Relaxed structures: MgZn2O3

Films of MgZn2O3 were cut with (10-10) or (11-20) faces. Each has the bulk's composition, and bare surfaces. Indices refer to the conventional cell of the ordered crystal (P-3m1). On the cubic axes of the simpler crystal in which Mg and Zn aren't told apart, (10-10) is of the type {211} and (11-20) is of the type {110}. The in-plane lattice was held at the bulk's, and all atoms relaxed.

MgZn2O3 (P-3m1), relaxed in HSE06:
{"group": "P-3m1", "cell": {"a": 3.008, "c": 7.351}, "sites": [["Mg", "1a", 0, 0, 0], ["O", "1b", 0, 0, 0.5], ["O", "2d", "1/3", "2/3", 0.8387], ["Zn", "2d", "1/3", "2/3", 0.3315]]}

MgZn2O3 (P-3m1), relaxed in r2SCAN+D3(BJ)-ATM:
{"group": "P-3m1", "cell": {"a": 2.998, "c": 7.323}, "sites": [["Mg", "1a", 0, 0, 0], ["O", "1b", 0, 0, 0.5], ["O", "2d", "1/3", "2/3", 0.8387], ["Zn", "2d", "1/3", "2/3", 0.3316]]}

The (10-10) surface of MgZn2O3 (P-3m1), 10.4 Å film, relaxed in HSE06:
24
Lattice="3.008 0 0 0 7.3505 0 0 0 22.5544" pbc="T T F"
O 0 6.293 6.616
Zn 0 2.584 6.845
O 1.504 3.587 7.315
Mg 1.504 7.179 7.332
Zn 0 5.043 8.03
O 0 1.199 8.177
Zn 1.504 2.446 9.215
O 1.504 6.157 9.18
O 0 3.669 9.95
Mg 0 7.324 9.972
O 1.504 1.179 10.813
Zn 1.504 4.912 10.785
O 0 6.172 11.741
Zn 0 2.438 11.769
Mg 1.504 0.026 12.582
O 1.504 3.681 12.604
Zn 0 4.904 13.339
O 0 1.194 13.374
O 1.504 6.152 14.377
Zn 1.504 2.308 14.525
Mg 0 0.172 15.222
O 0 3.764 15.239
Zn 1.504 4.767 15.709
O 1.504 1.057 15.939

The (10-10) surface of MgZn2O3 (P-3m1), 10.4 Å film, relaxed in PBEsol:
24
Lattice="3.0087 0 0 0 7.3339 0 0 0 22.5544" pbc="T T F"
O 0 6.179 6.626
Zn 0 2.542 6.843
O 1.504 3.545 7.329
Mg 1.504 7.113 7.319
Zn 0 4.984 8.084
O 0 1.139 8.164
Zn 1.504 2.42 9.195
O 1.504 6.122 9.202
O 0 3.661 9.938
Mg 0 7.299 9.967
O 1.504 1.18 10.801
Zn 1.504 4.895 10.807
Zn 0 2.439 11.747
O 0 6.154 11.753
Mg 1.504 0.035 12.587
O 1.504 3.673 12.616
O 0 1.212 13.352
Zn 0 4.914 13.36
O 1.504 6.195 14.39
Zn 1.504 2.35 14.47
Mg 0 0.221 15.235
O 0 3.789 15.226
Zn 1.504 4.792 15.711
O 1.504 1.155 15.928

The (10-10) surface of MgZn2O3 (P-3m1), 10.4 Å film, relaxed in r2SCAN:
24
Lattice="3.006 0 0 0 7.3417 0 0 0 22.5544" pbc="T T F"
O 0 6.233 6.63
Zn 0 2.562 6.843
O 1.503 3.564 7.335
Mg 1.503 7.147 7.328
Zn 0 5.008 8.065
O 0 1.172 8.176
Zn 1.503 2.435 9.207
O 1.503 6.142 9.192
O 0 3.668 9.944
Mg 0 7.312 9.971
O 1.503 1.179 10.809
Zn 1.503 4.904 10.795
O 0 6.163 11.745
Zn 0 2.438 11.759
Mg 1.503 0.03 12.584
O 1.503 3.674 12.61
Zn 0 4.907 13.348
O 0 1.2 13.362
O 1.503 6.17 14.378
Zn 1.503 2.334 14.49
Mg 0 0.195 15.227
O 0 3.777 15.219
Zn 1.503 4.779 15.711
O 1.503 1.108 15.925

The (10-10) surface of MgZn2O3 (P-3m1), 10.4 Å film, relaxed in r2SCAN+D3(BJ)-ATM:
24
Lattice="2.9982 0 0 0 7.323 0 0 0 22.5544" pbc="T T F"
O 0 6.223 6.634
Zn 0 2.553 6.845
O 1.499 3.559 7.34
Mg 1.499 7.134 7.339
Zn 0 4.997 8.069
O 0 1.171 8.187
Zn 1.499 2.43 9.21
O 1.499 6.128 9.194
O 0 3.661 9.947
Mg 0 7.294 9.975
O 1.499 1.176 10.812
Zn 1.499 4.892 10.797
O 0 6.147 11.743
Zn 0 2.431 11.757
Mg 1.499 0.029 12.58
O 1.499 3.662 12.608
Zn 0 4.893 13.344
O 0 1.195 13.36
O 1.499 6.152 14.368
Zn 1.499 2.326 14.485
Mg 0 0.189 15.215
O 0 3.764 15.215
Zn 1.499 4.77 15.71
O 1.499 1.1 15.921

The (11-20) surface of MgZn2O3 (P-3m1), 9.0 Å film, relaxed in HSE06:
36
Lattice="7.3505 0 0 0 5.21 0 0 0 20.5221" pbc="T T F"
O 1.226 0.835 6.55
O 3.675 2.605 6.535
O 6.124 4.375 6.55
Mg 0 2.605 6.621
Zn 4.918 0.824 6.653
Zn 2.432 4.386 6.653
Mg 0 0 7.936
Zn 2.447 1.747 7.873
Zn 4.903 3.463 7.873
O 3.675 0 8.004
O 6.181 1.735 7.96
O 1.17 3.475 7.96
O 1.183 0.862 9.526
Mg 0 2.605 9.537
O 3.675 2.605 9.511
O 6.167 4.348 9.526
Zn 4.914 0.863 9.584
Zn 2.437 4.347 9.584
Zn 2.437 1.742 10.938
Zn 4.914 3.468 10.938
Mg 0 0 10.985
O 3.675 0 11.011
O 6.167 1.743 10.996
O 1.183 3.467 10.996
O 3.675 2.605 12.518
O 1.17 0.87 12.562
Zn 4.903 0.858 12.65
Mg 0 2.605 12.586
O 6.181 4.34 12.562
Zn 2.447 4.352 12.65
Mg 0 0 13.901
Zn 2.432 1.781 13.869
Zn 4.918 3.429 13.869
O 3.675 0 13.987
O 6.124 1.77 13.972
O 1.226 3.44 13.972

The (11-20) surface of MgZn2O3 (P-3m1), 9.0 Å film, relaxed in PBEsol:
36
Lattice="7.3339 0 0 0 5.2113 0 0 0 20.5221" pbc="T T F"
O 1.239 0.822 6.543
O 6.095 4.389 6.543
Mg 0 2.606 6.584
O 3.667 2.606 6.55
Zn 4.892 0.825 6.653
Zn 2.442 4.386 6.653
Mg 0 0 7.936
Zn 2.436 1.745 7.883
Zn 4.898 3.466 7.883
O 3.667 0 8.03
O 6.17 1.739 7.956
O 1.164 3.473 7.956
O 1.183 0.861 9.526
Mg 0 2.606 9.527
O 3.667 2.606 9.508
O 6.151 4.35 9.526
Zn 4.901 0.865 9.583
Zn 2.433 4.346 9.583
Zn 2.433 1.741 10.939
Zn 4.901 3.471 10.939
Mg 0 0 10.995
O 3.667 0 11.014
O 6.151 1.745 10.997
O 1.183 3.466 10.997
O 3.667 2.606 12.492
O 1.164 0.867 12.567
Zn 4.898 0.86 12.639
Mg 0 2.606 12.586
O 6.17 4.344 12.567
Zn 2.436 4.351 12.639
Mg 0 0 13.938
Zn 2.442 1.781 13.869
Zn 4.892 3.431 13.869
O 3.667 0 13.972
O 6.095 1.784 13.979
O 1.239 3.427 13.979

The (11-20) surface of MgZn2O3 (P-3m1), 9.0 Å film, relaxed in r2SCAN:
36
Lattice="7.3417 0 0 0 5.2066 0 0 0 20.5221" pbc="T T F"
O 3.671 2.603 6.55
O 1.235 0.827 6.554
Mg 0 2.603 6.602
O 6.107 4.38 6.554
Zn 4.902 0.825 6.652
Zn 2.44 4.382 6.652
Mg 0 0 7.939
Zn 2.442 1.744 7.887
Zn 4.9 3.462 7.887
O 3.671 0 8.022
O 6.175 1.735 7.96
O 1.166 3.472 7.96
O 1.182 0.862 9.527
Mg 0 2.603 9.531
O 3.671 2.603 9.51
O 6.16 4.345 9.527
Zn 4.907 0.863 9.581
Zn 2.435 4.343 9.581
Zn 2.435 1.74 10.941
Zn 4.907 3.466 10.941
Mg 0 0 10.991
O 3.671 0 11.012
O 6.16 1.742 10.995
O 1.182 3.465 10.995
O 3.671 2.603 12.5
O 1.166 0.869 12.562
Zn 4.9 0.859 12.636
Mg 0 2.603 12.583
Zn 2.442 4.348 12.636
O 6.175 4.338 12.562
Mg 0 0 13.92
Zn 2.44 1.779 13.87
Zn 4.902 3.428 13.87
O 3.671 0 13.973
O 6.107 1.777 13.968
O 1.235 3.43 13.968

The (11-20) surface of MgZn2O3 (P-3m1), 9.0 Å film, relaxed in r2SCAN+D3(BJ)-ATM:
36
Lattice="7.323 0 0 0 5.1931 0 0 0 20.5221" pbc="T T F"
O 1.232 0.825 6.557
Mg 0 2.597 6.607
O 3.662 2.597 6.553
O 6.091 4.368 6.557
Zn 4.887 0.825 6.654
Zn 2.436 4.368 6.654
Mg 0 0 7.944
Zn 2.434 1.739 7.896
Zn 4.889 3.454 7.896
O 3.662 0 8.028
O 6.159 1.73 7.967
O 1.164 3.463 7.967
O 1.178 0.86 9.527
Mg 0 2.597 9.533
O 3.662 2.597 9.511
O 6.145 4.333 9.527
Zn 4.895 0.861 9.58
Zn 2.428 4.332 9.58
Zn 2.428 1.735 10.942
Zn 4.895 3.458 10.942
Mg 0 0 10.99
O 3.662 0 11.012
O 6.145 1.737 10.995
O 1.178 3.456 10.995
O 3.662 2.597 12.494
O 1.164 0.866 12.555
Zn 4.889 0.857 12.626
Mg 0 2.597 12.578
Zn 2.434 4.336 12.626
O 6.159 4.327 12.555
Mg 0 0 13.915
Zn 2.436 1.772 13.868
Zn 4.887 3.421 13.868
O 3.662 0 13.969
O 6.091 1.772 13.965
O 1.232 3.421 13.965
